Relaxed structures: Rb2PdH4

Films of Rb2PdH4 with (100) faces were cut to different thicknesses. Each has the bulk's composition, and bare surfaces. Indices refer to the conventional cell of the ordered crystal (I4/mmm). The in-plane lattice was held at the bulk's, and all atoms relaxed.

The (100) surface of Rb2PdH4 (I4/mmm), 6.0 Å film, relaxed in HSE06:
14
Lattice="6.1441 0 0 0 8.0603 0 0 0 18.3364" pbc="T T F"
H 1.974 4.03 6.773
H 4.17 4.03 6.773
Rb 0 2.172 7.688
Rb 0 5.889 7.688
Pd 3.072 4.03 7.971
H 1.861 4.03 9.128
H 4.283 4.03 9.128
H 1.211 0 9.209
H 4.933 0 9.209
Pd 0 0 10.366
Rb 3.072 1.859 10.648
Rb 3.072 6.202 10.648
H 1.098 0 11.563
H 5.046 0 11.563

The (100) surface of Rb2PdH4 (I4/mmm), 6.0 Å film, relaxed in PBEsol:
14
Lattice="6.0143 0 0 0 8.0033 0 0 0 18.3364" pbc="T T F"
H 1.923 4.002 6.786
H 4.092 4.002 6.786
Rb 0 2.153 7.716
Rb 0 5.85 7.716
Pd 3.007 4.002 7.997
H 1.794 4.002 9.148
H 4.221 4.002 9.148
H 1.213 0 9.189
H 4.801 0 9.189
Pd 0 0 10.339
Rb 3.007 1.849 10.62
Rb 3.007 6.155 10.62
H 1.084 0 11.55
H 4.93 0 11.55

The (100) surface of Rb2PdH4 (I4/mmm), 6.0 Å film, relaxed in r2SCAN:
14
Lattice="6.0774 0 0 0 8.067 0 0 0 18.3364" pbc="T T F"
H 1.945 4.034 6.769
H 4.132 4.034 6.769
Rb 0 2.166 7.693
Rb 0 5.901 7.693
Pd 3.039 4.034 7.97
H 1.826 4.034 9.126
H 4.252 4.034 9.126
H 1.213 0 9.21
H 4.865 0 9.21
Pd 0 0 10.366
Rb 3.039 1.867 10.643
Rb 3.039 6.2 10.643
H 1.093 0 11.567
H 4.984 0 11.567

The (100) surface of Rb2PdH4 (I4/mmm), 9.0 Å film, relaxed in HSE06:
21
Lattice="6.1441 0 0 0 8.0603 0 0 0 21.3437" pbc="T T F"
H 1.954 4.03 6.57
H 4.19 4.03 6.57
Rb 0 2.165 7.688
Rb 0 5.895 7.688
Pd 3.072 4.03 7.753
H 1.864 4.03 8.906
H 4.28 4.03 8.906
H 1.155 0 9.493
H 4.989 0 9.493
Pd 0 0 10.672
Rb 3.072 2.021 10.672
Rb 3.072 6.039 10.672
H 1.155 0 11.85
H 4.989 0 11.85
H 1.864 4.03 12.437
H 4.28 4.03 12.437
Pd 3.072 4.03 13.591
Rb 0 2.165 13.655
Rb 0 5.895 13.655
H 1.954 4.03 14.774
H 4.19 4.03 14.774

The (100) surface of Rb2PdH4 (I4/mmm), 9.0 Å film, relaxed in PBEsol:
21
Lattice="6.0143 0 0 0 8.0033 0 0 0 21.3437" pbc="T T F"
H 1.9 4.002 6.622
H 4.114 4.002 6.622
Rb 0 2.145 7.752
Pd 3.007 4.002 7.817
Rb 0 5.858 7.752
H 1.8 4.002 8.968
H 4.214 4.002 8.968
H 1.154 0 9.494
H 4.86 0 9.494
Pd 0 0 10.672
Rb 3.007 2.005 10.672
Rb 3.007 5.998 10.672
H 1.154 0 11.85
H 4.86 0 11.85
H 1.8 4.002 12.376
H 4.214 4.002 12.376
Pd 3.007 4.002 13.527
Rb 0 2.145 13.592
Rb 0 5.858 13.592
H 1.9 4.002 14.722
H 4.114 4.002 14.722

The (100) surface of Rb2PdH4 (I4/mmm), 9.0 Å film, relaxed in r2SCAN:
21
Lattice="6.0774 0 0 0 8.067 0 0 0 21.3437" pbc="T T F"
H 1.923 4.034 6.591
H 4.154 4.034 6.591
Rb 0 2.157 7.71
Rb 0 5.91 7.71
Pd 3.039 4.034 7.778
H 1.831 4.034 8.931
H 4.246 4.034 8.931
H 1.155 0 9.494
H 4.922 0 9.494
Pd 0 0 10.672
Rb 3.039 2.022 10.672
Rb 3.039 6.045 10.672
H 1.155 0 11.85
H 4.922 0 11.85
H 1.831 4.034 12.412
H 4.246 4.034 12.412
Rb 0 2.157 13.633
Pd 3.039 4.034 13.566
Rb 0 5.91 13.633
H 1.923 4.034 14.752
H 4.154 4.034 14.752

The (100) surface of Rb2PdH4 (I4/mmm), 12.0 Å film, relaxed in HSE06:
28
Lattice="6.1441 0 0 0 8.0603 0 0 0 24.3509" pbc="T T F"
H 1.962 4.03 6.607
H 4.182 4.03 6.607
Rb 0 2.167 7.648
Rb 0 5.893 7.648
Pd 3.072 4.03 7.796
H 1.861 4.03 8.95
H 4.283 4.03 8.95
H 1.171 0 9.34
H 4.973 0 9.34
Pd 0 0 10.505
Rb 3.072 2.016 10.69
Rb 3.072 6.045 10.69
H 1.15 0 11.68
H 4.994 0 11.68
H 1.922 4.03 12.671
H 4.222 4.03 12.671
Rb 0 2.015 13.661
Rb 0 6.046 13.661
Pd 3.072 4.03 13.846
H 1.901 4.03 15.011
H 4.243 4.03 15.011
H 1.211 0 15.401
H 4.933 0 15.401
Pd 0 0 16.555
Rb 3.072 1.863 16.703
Rb 3.072 6.197 16.703
H 1.11 0 17.743
H 5.034 0 17.743

The (100) surface of Rb2PdH4 (I4/mmm), 12.0 Å film, relaxed in PBEsol:
28
Lattice="6.0143 0 0 0 8.0033 0 0 0 24.3509" pbc="T T F"
H 1.909 4.002 6.688
H 4.106 4.002 6.688
Rb 0 2.147 7.743
Rb 0 5.856 7.743
Pd 3.007 4.002 7.889
H 1.796 4.002 9.038
H 4.219 4.002 9.038
H 1.174 0 9.378
H 4.841 0 9.378
Pd 0 0 10.541
Rb 3.007 2.001 10.724
Rb 3.007 6.003 10.724
H 1.146 0 11.718
H 4.868 0 11.718
H 1.861 4.002 12.633
H 4.154 4.002 12.633
Rb 0 2.001 13.627
Rb 0 6.002 13.627
Pd 3.007 4.002 13.81
H 1.834 4.002 14.972
H 4.181 4.002 14.972
H 1.212 0 15.313
H 4.803 0 15.313
Pd 0 0 16.462
Rb 3.007 1.854 16.608
Rb 3.007 6.149 16.608
H 1.098 0 17.663
H 4.916 0 17.663

The (100) surface of Rb2PdH4 (I4/mmm), 12.0 Å film, relaxed in r2SCAN:
28
Lattice="6.0774 0 0 0 8.067 0 0 0 24.3509" pbc="T T F"
H 1.932 4.034 6.647
H 4.145 4.034 6.647
Rb 0 2.16 7.69
Rb 0 5.907 7.69
Pd 3.039 4.034 7.838
H 1.827 4.034 8.992
H 4.25 4.034 8.992
H 1.174 0 9.366
H 4.904 0 9.366
Pd 0 0 10.531
Rb 3.039 2.016 10.712
Rb 3.039 6.051 10.712
H 1.148 0 11.706
H 4.93 0 11.706
H 1.891 4.034 12.645
H 4.187 4.034 12.645
Rb 0 2.017 13.639
Rb 0 6.05 13.639
Pd 3.039 4.034 13.82
H 1.865 4.034 14.985
H 4.212 4.034 14.985
H 1.211 0 15.359
H 4.866 0 15.359
Pd 0 0 16.512
Rb 3.039 1.873 16.661
Rb 3.039 6.194 16.661
H 1.107 0 17.704
H 4.971 0 17.704

The (100) surface of Rb2PdH4 (I4/mmm), 15.0 Å film, relaxed in HSE06:
35
Lattice="6.1441 0 0 0 8.0603 0 0 0 27.3582" pbc="T T F"
H 1.959 4.03 6.554
H 4.186 4.03 6.554
Rb 0 2.166 7.628
Rb 0 5.894 7.628
Pd 3.072 4.03 7.74
H 1.863 4.03 8.894
H 4.281 4.03 8.894
H 1.164 0 9.364
H 4.98 0 9.364
Pd 0 0 10.535
Rb 3.072 2.015 10.638
Rb 3.072 6.045 10.638
H 1.152 0 11.71
H 4.992 0 11.71
H 1.904 4.03 12.519
H 4.24 4.03 12.519
Rb 0 2.018 13.679
Pd 3.072 4.03 13.679
Rb 0 6.043 13.679
H 1.904 4.03 14.839
H 4.24 4.03 14.839
H 1.152 0 15.648
H 4.992 0 15.648
Rb 3.072 2.015 16.721
Rb 3.072 6.045 16.721
Pd 0 0 16.824
H 1.164 0 17.995
H 4.98 0 17.995
H 1.863 4.03 18.464
H 4.281 4.03 18.464
Pd 3.072 4.03 19.618
Rb 0 2.166 19.73
Rb 0 5.894 19.73
H 1.959 4.03 20.804
H 4.186 4.03 20.804

The (100) surface of Rb2PdH4 (I4/mmm), 15.0 Å film, relaxed in PBEsol:
35
Lattice="6.0143 0 0 0 8.0033 0 0 0 27.3582" pbc="T T F"
H 1.905 4.002 6.658
H 4.109 4.002 6.658
Rb 0 2.146 7.746
Rb 0 5.857 7.746
Pd 3.007 4.002 7.856
H 1.798 4.002 9.006
H 4.217 4.002 9.006
H 1.165 0 9.423
H 4.849 0 9.423
Pd 0 0 10.592
Rb 3.007 2.001 10.696
Rb 3.007 6.002 10.696
H 1.15 0 11.768
H 4.864 0 11.768
H 1.839 4.002 12.519
H 4.175 4.002 12.519
Rb 0 2.001 13.679
Pd 3.007 4.002 13.679
Rb 0 6.003 13.679
H 1.839 4.002 14.839
H 4.175 4.002 14.839
H 1.15 0 15.59
H 4.864 0 15.59
Rb 3.007 2.001 16.662
Rb 3.007 6.002 16.662
Pd 0 0 16.766
H 1.165 0 17.935
H 4.849 0 17.935
H 1.798 4.002 18.352
H 4.217 4.002 18.352
Pd 3.007 4.002 19.502
Rb 0 2.146 19.612
Rb 0 5.857 19.612
H 1.905 4.002 20.7
H 4.109 4.002 20.7

The (100) surface of Rb2PdH4 (I4/mmm), 15.0 Å film, relaxed in r2SCAN:
35
Lattice="6.0774 0 0 0 8.067 0 0 0 27.3582" pbc="T T F"
H 1.928 4.034 6.612
H 4.149 4.034 6.612
Rb 0 2.159 7.685
Rb 0 5.908 7.685
Pd 3.039 4.034 7.801
H 1.83 4.034 8.954
H 4.248 4.034 8.954
H 1.166 0 9.402
H 4.911 0 9.402
Pd 0 0 10.572
Rb 3.039 2.015 10.675
Rb 3.039 6.052 10.675
H 1.151 0 11.748
H 4.926 0 11.748
H 1.87 4.034 12.519
H 4.207 4.034 12.519
Rb 0 2.019 13.679
Pd 3.039 4.034 13.679
Rb 0 6.048 13.679
H 1.87 4.034 14.839
H 4.207 4.034 14.839
H 1.151 0 15.61
H 4.926 0 15.61
Rb 3.039 2.015 16.684
Rb 3.039 6.052 16.684
Pd 0 0 16.786
H 1.166 0 17.956
H 4.911 0 17.956
H 1.83 4.034 18.404
H 4.248 4.034 18.404
Pd 3.039 4.034 19.558
Rb 0 2.159 19.673
Rb 0 5.908 19.673
H 1.928 4.034 20.747
H 4.149 4.034 20.747
